BiSbTe (Pnma)

BiSbTe was built from BiAsSe (Pnma) by replacing Se by Te, then replacing As by Sb.

The geometry is from r2SCAN (VASP, 450 eV cutoff) under symmetry constraints. Single-point runs followed with the hybrid HSE06 (VASP). Values from PBEsol (VASP) follow a separate relaxation.

Computing times, on virtual CPUs of a shared Intel Xeon server
Method | k-points | One run
r2SCAN (VASP) | 4×8×3 | 4 min on 4 CPUs
PBEsol (VASP) | 4×8×3 | 6.3 min on 1 CPU
TPSS (VASP) | 4×8×3 | 5.9 min on 2 CPUs
B3PW91 (VASP) | 2×4×2 | 3.9 min on 16 CPUs
HSE06 (VASP) | 2×4×2 | 7.7 min on 16 CPUs
One run is the wall time to compute the 12-atom cell from scratch, at fixed geometry with those k-points, plus any analysis of its bands, orbitals and charges, which differs between methods.

Spin-orbit coupling is left out of the properties listed below, though the crystal holds Bi, Sb and Te.

The crystal is orthorhombic (Pnma). Its primitive cell in fractional coordinates:
a, b, c = 8.569, 4.27, 11.367 Å; α, β, γ = 90°, 90°, 90°
Sb 0.6127 0.25 0.9923
Sb 0.3873 0.75 0.0077
Sb 0.8873 0.75 0.4923
Sb 0.1127 0.25 0.5077
Te 0.5828 0.25 0.3442
Te 0.4172 0.75 0.6558
Te 0.9172 0.75 0.8442
Te 0.0828 0.25 0.1558
Bi 0.644 0.25 0.7289
Bi 0.356 0.75 0.2711
Bi 0.856 0.75 0.2289
Bi 0.144 0.25 0.7711

Bi has 1 Sb at 3.01 and 4 Te at 3.00 to 3.43 Å.

Property | r2SCAN | HSE06 | PBEsol
Band gap (eV) | 0.16 | 0.34 | 0.00
Formation energy (eV/atom) | −0.082 | n/a | −0.060
Volume per atom (Å³) | 34.66 | n/a | 31.26
Bulk modulus (GPa) | 21 | n/a | 32
Shear modulus (GPa) | 14 | n/a | 19
Debye temperature from elasticity (K) | 142 | n/a | 161

The r2SCAN gap is so narrow that the bands may be crossed or inverted. VdW-DF2 in the program VASP disagrees on the volume per atom, giving 40.10 Å³. The hybrid B3PW91 in the program VASP disagrees on the band gap, giving 0.73 eV.

At 0 K, PBEsol finds no imaginary vibration at the zone centre.